Relaxed structures: BaZn2O3

In BaZn2O3, every Ba atom was replaced by Ca or Pb. Each began in the structure of BaZn2O3, and the atoms and the lattice relaxed within its symmetry.

BaZn2O3 (Immm), relaxed in optB88-vdW (VASP):
{"group": "Immm", "cell": {"a": 3.524, "b": 4.369, "c": 10.585}, "sites": [["Ba", "2a", 0, 0, 0], ["O", "2c", 0, 0, 0.5], ["O", "4j", 0, 0.5, 0.2886], ["Zn", "4i", 0, 0, 0.3115]]}

BaZn2O3 (Immm), relaxed in LDA (SIESTA):
{"group": "Immm", "cell": {"a": 3.471, "b": 4.229, "c": 10.383}, "sites": [["Ba", "2a", 0, 0, 0], ["O", "2c", 0, 0, 0.5], ["O", "4j", 0, 0.5, 0.2873], ["Zn", "4i", 0, 0, 0.3113]]}

CaZn2O3 (Immm), unstable to distortion according to a learned potential, relaxed in optB88-vdW (VASP):
{"group": "Immm", "cell": {"a": 3.163, "b": 4.295, "c": 10.376}, "sites": [["Ca", "2a", 0, 0, 0], ["O", "2c", 0, 0, 0.5], ["O", "4j", 0, 0.5, 0.3153], ["Zn", "4i", 0, 0, 0.3125]]}

PbZn2O3 (Immm), unstable to distortion according to a learned potential, relaxed in optB88-vdW (VASP):
{"group": "Immm", "cell": {"a": 3.371, "b": 4.298, "c": 10.644}, "sites": [["O", "2c", 0, 0, 0.5], ["O", "4j", 0, 0.5, 0.2993], ["Pb", "2a", 0, 0, 0], ["Zn", "4i", 0, 0, 0.3124]]}

PbZn2O3 (Immm), held on the lattice of BaZn2O3, relaxed in HSE06 (our DFT code):
{"group": "Immm", "cell": {"a": 3.516, "b": 4.323, "c": 10.503}, "sites": [["O", "2c", 0, 0, 0.5], ["O", "4j", 0, 0.5, 0.2937], ["Pb", "2a", 0, 0, 0], ["Zn", "4i", 0, 0, 0.3105]]}

PbZn2O3 (Immm), held on the lattice of BaZn2O3, relaxed in PBEsol (our DFT code):
{"group": "Immm", "cell": {"a": 3.493, "b": 4.304, "c": 10.435}, "sites": [["O", "2c", 0, 0, 0.5], ["O", "4j", 0, 0.5, 0.2941], ["Pb", "2a", 0, 0, 0], ["Zn", "4i", 0, 0, 0.3106]]}

PbZn2O3 (Immm), held on the lattice of BaZn2O3, relaxed in r2SCAN (our DFT code):
{"group": "Immm", "cell": {"a": 3.531, "b": 4.31, "c": 10.469}, "sites": [["O", "2c", 0, 0, 0.5], ["O", "4j", 0, 0.5, 0.2926], ["Pb", "2a", 0, 0, 0], ["Zn", "4i", 0, 0, 0.3103]]}

PbZn2O3 (Immm), held on the lattice of BaZn2O3, relaxed in optB88-vdW (VASP):
{"group": "Immm", "cell": {"a": 3.524, "b": 4.37, "c": 10.585}, "sites": [["O", "2c", 0, 0, 0.5], ["O", "4j", 0, 0.5, 0.2957], ["Pb", "2a", 0, 0, 0], ["Zn", "4i", 0, 0, 0.3109]]}

PbZn2O3 (Immm), held on the lattice of BaZn2O3, relaxed in LDA (SIESTA):
{"group": "Immm", "cell": {"a": 3.471, "b": 4.229, "c": 10.382}, "sites": [["O", "2c", 0, 0, 0.5], ["O", "4j", 0, 0.5, 0.2942], ["Pb", "2a", 0, 0, 0], ["Zn", "4i", 0, 0, 0.3104]]}
